Crystal record: V4Mn (I4/m)

This crystal was built from Ta4Mn (I4/m) by replacing Ta by V.

Method
Structure relaxed by r2SCAN in our DFT code. Relaxed separately: the hybrid HSE06 (our DFT code) and PBEsol (our DFT code).

Computing times, on virtual CPUs of a shared AMD EPYC server
Method | k-points | One run
r2SCAN (our DFT code) | 12×12×12 | 73 s on 1 CPU
PBEsol (our DFT code) | 12×12×12 | 45 s on 1 CPU
r2SCAN+rVV10 (our DFT code) | 12×12×12 | 34 s on 1 CPU
OFR2 (VASP) | 12×12×12 | not given
HSE06 (our DFT code) | 10×10×10 | 26 s on 8 CPUs
HISS (our DFT code) | 10×10×10 | 33 s on 8 CPUs
RPA@r2SCAN (VASP) | n/a | not given
One run is the wall time to compute the 5-atom cell from scratch, at fixed geometry with those k-points, plus any analysis of its bands, orbitals and charges, which differs between methods. The RPA's time for a cell covers about twenty starts of its program, on the primitive cell and several k-meshes, which count as one run.

The properties listed below are for a state with no moment on Mn. The formation energy's elemental references include antiferromagnetic fcc Mn. HSE06 tends to make a metal's bands too wide and its moments too large, so a GGA is often nearer to measurement. The density of states is a broadened average over interpolated bands, and can be 20% or more from the value at the Fermi level itself.

Structure
The crystal is tetragonal (I4/m). Its primitive cell in POSCAR format:
V4Mn
1.0
-3.2963 3.2963 1.4458
3.2963 -3.2963 1.4458
3.2963 3.2963 -1.4458
Mn V
1 4
Direct
0 0 0
0.2082 0.4053 0.6135
0.7918 0.5947 0.3865
0.5947 0.2082 0.803
0.4053 0.7918 0.197

Stability
At 0 K, PBEsol finds no imaginary vibration at the zone centre. The RPA's numerical error is about 5 meV per atom in a crystal with a clear gap and 15 in one without, or at times three times that, so it doesn't resolve smaller differences. Its formation energies count from magnetic elements whose own energies can be 0.1 to 0.2 eV per atom off. In RPA@r2SCAN (VASP), at the r2SCAN geometry, this crystal's formation energy from the elements is −0.132 eV/atom.

Properties
Formation energy (eV/atom): r2SCAN gives −0.080, HSE06 gives 0.155, PBEsol gives −0.155
Volume per atom (Å³): r2SCAN gives 12.57, HSE06 gives 12.39, PBEsol gives 12.29
Bulk modulus (GPa): r2SCAN gives 216, HSE06 gives 230, PBEsol gives 220
Density of states at E_F (states/eV per atom): r2SCAN gives 1.05, HSE06 gives 0.76, PBEsol gives 1.06
Shear modulus (GPa): r2SCAN gives 57, PBEsol gives 61
Debye temperature from elasticity (K): r2SCAN gives 418, PBEsol gives 430

It has no band gap in r2SCAN, and the states at the Fermi level are mainly V d. It has none in HSE06 or HISS either. The machine-learned potential MACE-MPA-0 disagrees on the shear modulus, giving 77 GPa.